Relaxed structures: Ag2AlAsS4

In Ag2AlAsS4, one As atom in 4 was replaced by P or Zn. All runs used one cell of 32 atoms, in which the atoms and the lattice relaxed.

Ag2AlAsS4 (P1), relaxed in SOGGA (VASP):
32
Lattice="4.8508 -6.0427 0.09 -7.2662 -1.8265 -5.8065 7.4231 3.9192 -5.3386" pbc="T T T"
Al 2.467 -1.072 -10.982
S 1.357 -2.557 -9.604
S 6.242 -2.631 -9.465
As -0.368 -1.536 -8.38
Ag 2.283 -4.591 -8.327
Ag 2.317 1.377 -8.278
As 4.517 -1.61 -8.241
S -3.773 -0.338 -7.109
S 1.112 -0.413 -6.969
S -0.961 -3.571 -6.858
S 5.997 -0.487 -6.83
S 3.924 -3.645 -6.718
S 3.959 2.323 -6.669
Ag -2.417 -1.905 -5.79
Ag 2.468 -1.98 -5.651
Al -0.071 -5.065 -5.504
Ag 7.353 -2.054 -5.511
Al -0.037 0.903 -5.454
Al 4.848 0.829 -5.315
S -3.485 -3.786 -4.424
S 1.4 -3.861 -4.284
S 6.285 -3.935 -4.145
S -1.146 -0.582 -4.077
S 6.32 2.033 -4.096
S 3.739 -0.656 -3.937
As 1.979 -5.603 -2.762
Ag -0.221 -2.616 -2.8
Ag 4.664 -2.69 -2.66
As 2.013 0.365 -2.713
S 3.459 -4.48 -1.351
S 1.421 -1.67 -1.191
Ag -0.036 -0.005 -0.123

Ag2AlAsS4 (P1), relaxed in PBE0-1/3 (our DFT code):
32
Lattice="4.8909 -6.2926 0.0792 -7.5034 -2.059 -5.6108 7.8935 4.4079 -5.4517" pbc="T T T"
S 1.516 -2.42 -9.588
As -0.143 -1.424 -8.368
As 4.929 -1.38 -8.309
Ag 2.35 -4.727 -8.121
Ag 2.531 1.609 -8.141
S -3.828 -0.371 -6.971
S 1.244 -0.327 -6.911
S 6.316 -0.283 -6.852
S -0.97 -3.78 -6.7
S 4.283 2.6 -6.66
S 4.101 -3.736 -6.64
Ag -2.473 -2.132 -5.605
Ag 2.599 -2.089 -5.546
Ag 7.671 -2.045 -5.486
Al 0.03 1.011 -5.461
Ag 7.852 4.291 -5.506
Al -0.151 -5.325 -5.441
Al 5.102 1.055 -5.402
Al 10.174 1.098 -5.342
S -3.712 -4.176 -4.266
S 1.36 -4.133 -4.206
S 6.613 2.247 -4.166
S -1.306 -6.785 -4.077
S 6.432 -4.089 -4.147
S -1.125 -0.449 -4.096
S 3.947 -0.405 -4.037
As 2.108 -5.745 -2.797
As 2.289 0.591 -2.817
Ag -0.291 -2.756 -2.63
Ag 4.781 -2.712 -2.57
S 3.494 -4.648 -1.341
S 1.461 -1.764 -1.149

P substituting for As in Ag2AlAsS4 (P1), 1 in 4, relaxed in PBEsol (our DFT code) (doubtful: the cells may differ in a second way, such as a distortion that only some of them made, so their differences needn't come from the stated change):
32
Lattice="4.7942 -6.1183 0.0503 -7.2801 -1.9712 -5.6471 7.6156 4.1772 -5.4238" pbc="T T T"
S 1.657 -2.324 -9.713
S 6.189 -2.531 -9.475
As -0.075 -1.44 -8.445
As 4.473 -1.5 -8.283
Ag 2.496 1.609 -8.307
Ag 2.382 -5.296 -7.815
S 1.295 -0.23 -6.997
S -0.791 -3.665 -6.79
S 3.769 -3.574 -6.808
S 4.28 2.462 -6.808
S -3.881 -0.698 -6.724
S 5.927 -0.688 -6.619
Al 4.928 -4.931 -5.523
Ag -2.038 -2.036 -5.454
Ag 2.392 -1.989 -5.504
Ag 7.797 -2.01 -5.483
Ag 12.137 -1.938 -5.472
Al -0.207 -5.259 -5.4
Al 4.83 0.916 -5.367
S -3.518 -3.838 -4.408
S 6.415 -3.799 -4.252
S 1.304 -3.976 -4.205
S 6.315 2.19 -4.158
S -0.986 -0.251 -4.148
S 3.698 -0.538 -3.927
P 2.2 -5.486 -2.938
Ag 4.792 -2.543 -2.76
As 1.962 0.468 -2.754
Ag -0.228 -3.326 -2.317
S 3.472 -4.353 -1.56
S 1.163 -1.607 -1.318
Al 2.298 -3.004 -0.051

Zn substituting for As in Ag2AlAsS4 (P1), 1 in 4, relaxed in PBEsol (our DFT code):
32
Lattice="5.3402 -5.7772 -0.1367 -8.0631 -2.0119 -5.845 8.1789 3.5483 -5.0334" pbc="T T T"
S 1.341 -2.853 -9.523
S 6.725 -2.907 -9.432
Ag 2.741 -4.684 -8.44
As 5.022 -1.875 -8.192
As -0.149 -1.798 -8.051
Ag 2.484 0.88 -8.025
S -4.176 -0.529 -7.117
S -1.204 -3.701 -7.039
S 6.442 -0.677 -6.76
S 4.409 -3.952 -6.72
S 1.469 -0.923 -6.606
S 4.027 2.276 -6.633
Ag -2.662 -2.03 -5.86
Al -0.08 -5.109 -5.681
Al 5.3 0.861 -5.49
Ag 7.926 -2.09 -5.276
Al 0.077 0.347 -5.272
Ag 3.018 -2.529 -5.245
Ag 13.201 -1.966 -5.172
Al 10.618 0.664 -5.01
S -4.104 -3.701 -4.635
S 1.346 -4.122 -4.306
S 6.763 -4.092 -4.102
S -1.29 -0.952 -4.089
S 4.232 -0.67 -4.095
S 6.756 1.803 -4.126
Zn 2.512 -5.582 -2.936
Ag -0.037 -2.727 -2.818
Ag 5.089 -2.661 -2.786
As 2.593 0.138 -2.664
S 3.571 -4.104 -1.484
S 1.131 -1.436 -1.091

Zn substituting for As in Ag2AlAsS4 (P1), 1 in 4, relaxed in SOGGA (VASP):
32
Lattice="5.2749 -5.7418 -0.1058 -7.9795 -1.9819 -5.8616 8.0529 3.5285 -5.0022" pbc="T T T"
S 1.26 -2.797 -9.482
S 6.599 -2.879 -9.388
Ag 2.715 -4.589 -8.503
As 4.871 -1.857 -8.182
As -0.174 -1.731 -7.957
Ag 2.373 0.864 -7.981
S -4.116 -0.485 -7.157
S -1.219 -3.655 -7.033
S 6.3 -0.663 -6.762
S 4.411 -3.987 -6.748
S 3.896 2.285 -6.6
S 1.506 -0.985 -6.537
Ag -2.649 -1.961 -5.861
Al -0.09 -5.062 -5.676
Al 5.184 0.87 -5.484
Al 0.105 0.322 -5.254
Ag 3.087 -2.589 -5.213
Ag 7.756 -2.003 -5.233
Ag 12.908 -1.896 -5.048
Al 10.422 0.699 -4.951
S -4.067 -3.638 -4.633
S 1.332 -4.083 -4.297
S 6.705 -4.073 -4.058
S -1.277 -0.951 -4.071
S 4.188 -0.68 -4.064
S 6.686 1.732 -4.126
Zn 2.45 -5.55 -2.911
Ag -0.023 -2.706 -2.788
Ag 5.031 -2.674 -2.776
As 2.555 0.119 -2.63
S 3.479 -4.047 -1.469
S 1.062 -1.374 -1.057

Zn substituting for As in Ag2AlAsS4 (P1), 1 in 4, relaxed in r2SCAN (our DFT code):
32
Lattice="5.4288 -5.8763 -0.0734 -8.2136 -1.9972 -5.8695 8.2971 3.6484 -5.0503" pbc="T T T"
Al 2.57 -1.368 -10.816
S 1.391 -2.882 -9.47
Ag 2.83 -4.787 -8.279
As 5.065 -1.744 -8.28
As -0.045 -1.77 -8.028
Ag 2.282 1.057 -8.046
S -4.311 -0.514 -7.131
S -1.161 -3.611 -7.045
S 6.421 -0.537 -6.852
S 4.617 -4.051 -6.674
S 4.009 2.395 -6.724
S 1.512 -0.95 -6.548
Ag -2.749 -2 -5.783
Al -0.076 -5.084 -5.704
Al 5.24 0.963 -5.562
Ag 7.987 -1.956 -5.341
Ag 3.164 -2.626 -5.211
Ag 13.342 -2.106 -5.157
Al 0.098 0.367 -5.244
S -4.223 -3.754 -4.583
S -1.559 -6.381 -4.514
S 1.381 -4.202 -4.304
S 6.704 1.823 -4.198
S 6.916 -4.147 -4.06
S 4.258 -0.59 -4.1
S -1.263 -0.918 -4.046
Zn 2.542 -5.661 -2.894
Ag 0.044 -2.735 -2.786
Ag 5.163 -2.664 -2.725
As 2.618 0.19 -2.701
S 3.635 -4.184 -1.422
S 1.206 -1.557 -0.942

Zn substituting for As in Ag2AlAsS4 (P1), 1 in 4, relaxed in HSE06 (our DFT code):
32
Lattice="5.4577 -5.9005 -0.0597 -8.2709 -2.0036 -5.9011 8.334 3.6684 -5.0513" pbc="T T T"
Al 2.553 -1.361 -10.838
S 1.406 -2.886 -9.476
Ag 2.918 -4.864 -8.291
As 5.076 -1.727 -8.316
As -0.025 -1.779 -8.053
Ag 2.297 1.094 -8.047
S -4.361 -0.508 -7.173
S -1.136 -3.583 -7.059
S 6.402 -0.526 -6.881
S 9.469 -3.487 -6.775
S 4.672 -4.063 -6.677
S 1.493 -0.957 -6.562
Ag -2.787 -2.005 -5.792
Al -0.081 -5.089 -5.72
Al 5.227 0.959 -5.564
Ag 3.128 -2.662 -5.298
Ag 8.032 -1.938 -5.345
Al 0.076 0.362 -5.255
Ag 13.366 -2.114 -5.145
S -1.607 -6.365 -4.558
S -4.262 -3.779 -4.6
S 1.362 -4.22 -4.304
S 6.748 1.778 -4.24
S -1.294 -0.914 -4.064
S 4.239 -0.599 -4.091
S 6.949 -4.21 -4.04
Zn 2.544 -5.672 -2.883
Ag 0.025 -2.716 -2.808
Ag 5.249 -2.674 -2.664
As 2.635 0.19 -2.687
S 3.644 -4.178 -1.411
S 1.202 -1.557 -0.93

Zn substituting for As in Ag2AlAsS4 (P1), 1 in 4, relaxed in optB88-vdW (CP2K):
32
Lattice="5.5091 -5.9442 -0.1173 -8.3302 -2.0603 -5.8981 8.415 3.6468 -5.0357" pbc="T T T"
Al 2.606 -1.426 -10.874
S 1.399 -2.939 -9.551
Ag 2.865 -4.836 -8.424
As 5.165 -1.869 -8.25
As -0.099 -1.839 -8.072
Ag 2.393 0.983 -8.067
S -1.215 -3.759 -7.082
S -4.357 -0.528 -7.138
S 6.565 -0.596 -6.829
S 4.66 -4.123 -6.74
S 4.103 2.335 -6.67
S 1.498 -0.965 -6.557
Ag -2.772 -2.085 -5.833
Al -0.083 -5.202 -5.746
Al 5.371 0.902 -5.536
Ag 3.174 -2.662 -5.293
Ag 8.099 -2.101 -5.313
Al 0.085 0.347 -5.262
Ag 13.535 -2.111 -5.162
S -4.301 -3.84 -4.643
S -1.53 -6.53 -4.535
S 1.386 -4.28 -4.367
S 6.872 1.774 -4.176
S 6.961 -4.249 -4.093
S -1.303 -0.94 -4.083
S 4.348 -0.647 -4.116
Zn 2.56 -5.759 -2.956
Ag 0.05 -2.764 -2.854
Ag 5.234 -2.748 -2.745
As 2.669 0.147 -2.656
S 3.634 -4.236 -1.459
S 1.222 -1.53 -0.995
